Relaxed structures: SnGe7Si4

In SnGe7Si4, every Ge atom was replaced by C or Pb. Each began in the structure of SnGe7Si4, and the atoms and the lattice relaxed within its symmetry.

SnC7Si4 (P1), relaxed in PBEsol:
12
Lattice="-6.0138 0.566 0.9994 2.9594 -0.6065 -5.2456 3.4839 -5.6667 -0.8828" pbc="T T T"
Si 3.027 -2.346 -4.93
C -0.271 -1.32 -4.7
Sn -0.142 -4.971 -4.483
C -0.007 -1.567 -3.148
C -1.022 -4.537 -2.431
Si 1.335 -2.92 -2.412
Si -1.52 -2.669 -2.446
C 0.806 -0.685 -2.247
C 0.289 -4.342 -1.759
C 1.349 -1.512 -1.104
C 0.876 -5.168 -0.865
Si -2.142 -2.205 -0.248

SnPb7Si4 (P1), relaxed in PBEsol:
12
Lattice="-8.164 0.5986 1.2013 3.8586 0.5511 -7.3173 4.6108 -6.9528 0.108" pbc="T T T"
Si 3.155 -2.763 -6.272
Pb -3.453 -0.074 -5.874
Pb -0.273 -0.484 -5.766
Si 3.146 -3.07 -3.983
Pb -1.638 -4.776 -3.383
Pb 1.528 -5.132 -3.231
Pb 1.971 -0.951 -2.738
Pb -1.209 -0.669 -2.695
Si -2.854 -2.737 -2.018
Sn 3.708 -5.677 -0.181
Pb 0.626 -5.374 -0.175
Si -2.874 -3.112 0.267
